Monoclinic HgCd3S3Te from first principles

This crystal was derived from HgZn3S3Te (Cm; itself made from ZnS by substitution) by replacing Zn by Cd.

The geometry is from PBEsol (GPAW, 550 eV cutoff) under symmetry constraints. Single-point runs followed with the hybrid HSEsol (our DFT code). Values from the machine-learned potential SevenNet-l3i5 follow a separate relaxation.

Computing times, on virtual CPUs of a shared Intel Xeon (Granite Rapids) server
Method | k-points | One run
PBEsol (GPAW) | 7×7×4 | not given
r2SCAN (our DFT code) | 7×7×4 | 2 min on 2 CPUs
HSEsol (our DFT code) | 4×4×2 | 4.9 min on 2 CPUs
SevenNet-l3i5 | n/a | under 1 s on 1 CPU
One run is the wall time to compute the 8-atom cell from scratch, at fixed geometry with those k-points, plus any analysis of its bands, orbitals and charges, which differs between methods.

Spin-orbit coupling is left out of the properties listed below, though the crystal holds Hg and Te. The formation energy's elemental references include the S8 molecule.

Band gap (eV): PBEsol gives 0.05, HSEsol gives 0.86
Formation energy (eV/atom): PBEsol gives −0.460, SevenNet-l3i5 gives −0.461
Volume per atom (Å³): PBEsol gives 26.91, SevenNet-l3i5 gives 28.75
Bulk modulus (GPa): SevenNet-l3i5 gives 47

The PBEsol gap is so narrow that the bands may be crossed or inverted. r2SCAN in our DFT code disagrees on the formation energy, giving −0.602 eV/atom.

At 0 K, SevenNet-l3i5 finds no imaginary vibration in a supercell of 64 atoms.

data_HgCd3S3Te
_symmetry_space_group_name_H-M 'Cm'
_symmetry_Int_Tables_number 8
_cell_length_a 15.678
_cell_length_b 4.247
_cell_length_c 7.306
_cell_angle_alpha 90
_cell_angle_beta 117.73
_cell_angle_gamma 90
loop_
_atom_site_label
_atom_site_fract_x
_atom_site_fract_y
_atom_site_fract_z
S1 0.0506 0 0.7184
S2 0.3128 0 0.6486
S3 0.5699 0 0.2327
Cd1 0.0162 0 0.3402
Cd2 0.4976 0 0.8361
Cd3 0.753 0 0.4388
Te1 0.817 0 0.1473
Hg1 0.2328 0 0.8878

Hg has 2 S at 2.53 to 2.58 and 2 Te at 2.74 Å.